Relaxed structures: LaNiCu11

One point defect at a time was put into LaNiCu11: Cu vacancy (next to 12 Cu, 1 La and 1 Ni); Ni-on-Cu antisite (next to 12 Cu, 1 La and 1 Ni); H interstitial. The perfect cell has 26 atoms. Its lattice was held, and the atoms relaxed.

LaNiCu11 (P-1), relaxed in r2SCAN:
{"group": "P-1", "cell": {"a": 4.809, "b": 6.362, "c": 6.491, "alpha": 82.35, "beta": 68.26, "gamma": 68.93}, "sites": [["Cu", "1b", 0, 0, 0.5], ["Cu", "1e", 0.5, 0.5, 0], ["Cu", "1f", 0.5, 0, 0.5], ["Cu", "2i", 0.0098, 0.3591, 0.6449], ["Cu", "2i", 0.2677, 0.2341, 0.2336], ["Cu", "2i", 0.3452, 0.6408, 0.6449], ["Cu", "2i", 0.4988, 0.766, 0.2335], ["La", "1a", 0, 0, 0], ["Ni", "1c", 0, 0.5, 0]]}

LaNiCu11 (P-1), relaxed in PBEsol:
{"group": "P-1", "cell": {"a": 4.795, "b": 6.322, "c": 6.44, "alpha": 82.25, "beta": 68.14, "gamma": 68.77}, "sites": [["Cu", "1b", 0, 0, 0.5], ["Cu", "1e", 0.5, 0.5, 0], ["Cu", "1f", 0.5, 0, 0.5], ["Cu", "2i", 0.0089, 0.3585, 0.6455], ["Cu", "2i", 0.2703, 0.2312, 0.2307], ["Cu", "2i", 0.3454, 0.6414, 0.6456], ["Cu", "2i", 0.4991, 0.7688, 0.2306], ["La", "1a", 0, 0, 0], ["Ni", "1c", 0, 0.5, 0]]}

A neutral Cu vacancy (next to 12 Cu, 1 La and 1 Ni) in LaNiCu11 (P-1), 26-atom cell, relaxed in r2SCAN:
25
Lattice="-2.5459 0 -5.9264 -2.4043 6.029 0.01 7.0711 0 -5.9662" pbc="T T T"
La 4.505 0.061 -11.823
Cu 2.117 3.894 -9.76
Cu 0.99 0.008 -8.9
Ni 0.979 6.012 -8.88
Cu 3.413 5.993 -8.899
Cu 2.255 2.142 -8.065
Cu -0.132 3.886 -8.068
Cu 4.647 1.395 -7.377
Cu -0.182 1.393 -7.297
Cu -2.595 4.627 -7.315
Cu 2.25 4.61 -7.332
Cu 3.47 3.007 -5.961
La 2.278 0.008 -5.946
Cu -1.336 3.044 -5.938
Cu 1.058 3.02 -5.929
Cu 2.295 4.627 -4.557
Cu -2.527 4.651 -4.59
Cu -0.096 1.412 -4.537
Cu 4.694 1.439 -4.533
Cu 2.254 2.142 -3.795
Cu -0.133 3.898 -3.802
Ni -1.278 6.013 -2.966
Cu -2.415 3.786 -2.237
Cu 0.016 2.133 -2.123
Cu -1.222 3.037 -0.028

A neutral Cu vacancy (next to 12 Cu, 1 La and 1 Ni) in LaNiCu11 (P-1), 26-atom cell, relaxed in PBEsol:
25
Lattice="-2.5348 0 -5.8807 -2.3977 5.9769 0.0116 7.056 0 -5.927" pbc="T T T"
La 4.507 0.052 -11.749
Cu 2.121 3.866 -9.691
Cu 0.993 0.009 -8.834
Cu 3.408 5.947 -8.837
Ni 0.985 5.969 -8.817
Cu 2.255 2.122 -8.005
Cu -0.129 3.859 -8.005
Cu 4.64 1.357 -7.289
Cu 2.248 4.59 -7.263
Cu -0.176 1.369 -7.229
Cu -2.582 4.6 -7.244
La 2.272 0.008 -5.903
Cu -1.33 3.016 -5.887
Cu 1.06 2.996 -5.887
Cu 3.464 2.983 -5.919
Cu -2.517 4.634 -4.57
Cu -0.093 1.386 -4.517
Cu 4.686 1.406 -4.523
Cu 2.294 4.608 -4.542
Cu 2.254 2.121 -3.775
Cu -0.125 3.867 -3.777
Ni -1.273 5.96 -2.941
Cu -2.412 3.735 -2.231
Cu 0.011 2.112 -2.102
Cu -1.216 3.009 -0.02

A neutral Ni-on-Cu antisite (next to 12 Cu, 1 La and 1 Ni) in LaNiCu11 (P-1), 26-atom cell, relaxed in r2SCAN:
26
Lattice="-2.5459 0 -5.9264 -2.4043 6.029 0.01 7.0711 0 -5.9662" pbc="T T T"
Cu 3.323 3.018 -11.879
La 4.522 0.043 -11.848
Ni 4.524 2.109 -9.789
Cu 2.13 3.885 -9.746
Ni 3.4 0.004 -8.921
Cu 2.288 2.141 -8.08
Cu -0.138 3.883 -8.069
Cu 4.641 1.428 -7.362
Cu -0.167 1.412 -7.335
Cu -2.583 4.623 -7.317
Cu 2.242 4.623 -7.334
Cu -1.348 3.012 -5.931
Cu 1.062 3.012 -5.945
Cu 3.467 3.018 -5.948
La -0.141 6.021 -5.946
Cu 4.695 1.42 -4.558
Cu 2.289 4.612 -4.551
Cu -0.12 1.416 -4.543
Cu -2.522 4.603 -4.52
Cu 2.254 2.131 -3.823
Cu -0.163 3.884 -3.809
Cu -1.27 0.008 -2.959
Ni 1.131 0.001 -2.976
Cu 1.132 6.026 -2.977
Cu -0.006 2.144 -2.135
Cu -2.404 3.873 -2.129

A neutral Ni-on-Cu antisite (next to 12 Cu, 1 La and 1 Ni) in LaNiCu11 (P-1), 26-atom cell, relaxed in PBEsol:
26
Lattice="-2.5348 0 -5.8807 -2.3977 5.9769 0.0116 7.056 0 -5.927" pbc="T T T"
La 4.519 0.041 -11.767
Cu 3.323 2.992 -11.794
Ni 4.521 2.086 -9.723
Cu 2.134 3.855 -9.679
Ni 3.397 0.004 -8.858
Cu 2.282 2.118 -8.019
Cu -0.136 3.854 -8.006
Cu -0.162 1.382 -7.262
Cu 4.633 1.396 -7.292
Cu 2.24 4.601 -7.264
Cu -2.571 4.6 -7.242
Cu -1.34 2.987 -5.886
Cu 1.063 2.986 -5.901
Cu 3.462 2.992 -5.907
La -0.137 5.969 -5.901
Cu -0.115 1.386 -4.526
Cu 4.686 1.389 -4.545
Cu -2.511 4.582 -4.504
Cu 2.287 4.591 -4.537
Cu 2.255 2.11 -3.799
Cu -0.155 3.854 -3.783
Ni 1.13 0.001 -2.954
Cu 1.131 5.974 -2.955
Cu -1.265 0.007 -2.936
Cu -0.009 2.121 -2.115
Cu -2.399 3.843 -2.11

A neutral H interstitial in LaNiCu11 (P-1), 26-atom cell, relaxed in r2SCAN:
27
Lattice="-2.5459 0 -5.9264 -2.4043 6.029 0.01 7.0711 0 -5.9662" pbc="T T T"
Cu 4.506 2.154 -9.776
Cu 2.129 3.891 -9.755
Ni 3.378 0 -8.919
Cu 5.781 0.01 -8.911
Cu 2.223 2.138 -8.074
Cu -0.153 3.875 -8.053
Cu 4.618 1.427 -7.364
Cu -0.178 1.383 -7.302
Cu -2.586 4.637 -7.301
Cu 2.219 4.609 -7.345
Cu 3.449 3.015 -5.951
Cu 5.852 3 -5.975
La 4.606 6.022 -5.953
H -0.157 0 -5.936
La 2.292 0.007 -5.949
Cu -1.359 3.015 -5.931
Cu 1.047 3.029 -5.927
Cu -0.133 1.392 -4.561
Cu 4.679 1.42 -4.557
Cu -2.541 4.646 -4.561
Cu 2.281 4.602 -4.538
Cu 2.245 2.128 -3.797
Cu -0.185 3.885 -3.799
Ni 1.116 0 -2.973
Cu 1.118 6.019 -2.991
Cu 0.012 2.144 -2.137
Cu -2.418 3.901 -2.139

A neutral H interstitial in LaNiCu11 (P-1), 26-atom cell, relaxed in PBEsol:
27
Lattice="-2.5348 0 -5.8807 -2.3977 5.9769 0.0116 7.056 0 -5.927" pbc="T T T"
Cu 4.504 2.127 -9.704
Cu 2.126 3.86 -9.686
Ni 3.376 0 -8.855
Cu 5.772 0.007 -8.851
Cu 2.227 2.117 -8.013
Cu -0.15 3.85 -7.995
Cu 4.611 1.391 -7.289
Cu 2.218 4.59 -7.273
Cu -0.174 1.366 -7.242
Cu -2.575 4.606 -7.236
H -0.152 0 -5.892
La 2.283 0.006 -5.906
Cu -1.351 2.988 -5.886
Cu 1.048 3.002 -5.888
Cu 3.444 2.988 -5.909
Cu 5.841 2.975 -5.931
La 4.606 5.971 -5.912
Cu -0.128 1.371 -4.537
Cu 4.67 1.387 -4.546
Cu -2.529 4.611 -4.53
Cu 2.277 4.586 -4.53
Cu 2.246 2.112 -3.78
Cu -0.171 3.856 -3.775
Ni 1.115 0 -2.952
Cu 1.116 5.97 -2.968
Cu 0.003 2.121 -2.116
Cu -2.413 3.865 -2.112
